Monoclinic Nd2Ni5B4 from first principles

The starting structure is Materials Project mp-31029.

Method
VASP relaxed the atoms and the lattice in PBE, with PBE PAW potentials (B, Ni_pv, Nd_3), a 520 eV cutoff, Gaussian smearing of 0.1 eV and 6×6×5 k-points along the computed cell's own vectors. The spins are collinear and spin–orbit coupling is left out, so no moment has an orbital part. An atom's moment is the part within a sphere round it, so the atoms' moments needn't add up to the cell's.

Computing times, on virtual CPUs of a shared server
Method | k-points | Work | Runs | Total CPU time
PBE (VASP) | 6×6×5 | 1 cell of 11 atoms, relaxed | 7 | 4.8 h
A total includes any relaxation, mostly from another method's geometry, and further runs for band edges, spin states, other properties or references, whose cells and meshes can differ.

The 4f electrons of Nd are frozen in the core, as in Nd³⁺, so no computed moment includes theirs. By Hund's rules the free ion has 3.27 μB, from spin and orbit together, and a crystal's field can lower that. The PBE formation energy is against the pure elements, each relaxed by the same method, and has no fitted corrections. In a test on known compounds, such values lay typically 0.05 eV per atom from measured enthalpies, and over 0.18 in one case of ten. It doesn't show whether the crystal is stable against other compounds.

Structure
The crystal is monoclinic, C2/m (No. 12), with a = 9.791 Å, b = 5.100 Å, c = 6.776 Å, β = 125.8°. These and the sites are of the conventional cell, and the computed one has 11 atoms.

Element | Site | Position | Spin moment in PBE, without the 4f electrons of Nd (μB)
B | 4i | 0.5992, 0, 0.1399 | 0.00
B | 4i | 0.7785, 0, 0.1598 | 0.00
Ni | 8j | 0.4250, 0.2479, 0.1279 | 0.00
Ni | 2c | 0, 0, 1/2 | 0.00
Nd | 4i | 0.2747, 0, 0.3514 | 0.00

Results
Property | Method and value
Net spin moment of the 11-atom cell, without the 4f electrons of Nd | PBE gives 0.00 μB
Formation energy | PBE gives −0.471 eV/atom
Volume | PBE gives 12.47 Å³ per atom

In PBE the state given has no atom with a moment of 0.1 μB or more, and no gap or one of under 0.1 eV. Its spins started with sizes of 1.5 μB on Ni. The crystal was first relaxed from a start with parallel spins, and two other patterns of signs were then tried at that geometry. Both ended with much the same moments as the first. An order that wasn't tried may lie lower. The relaxation kept the symmetry of the atoms and their starting spins. Any distortions of under 0.02 Å were then averaged out.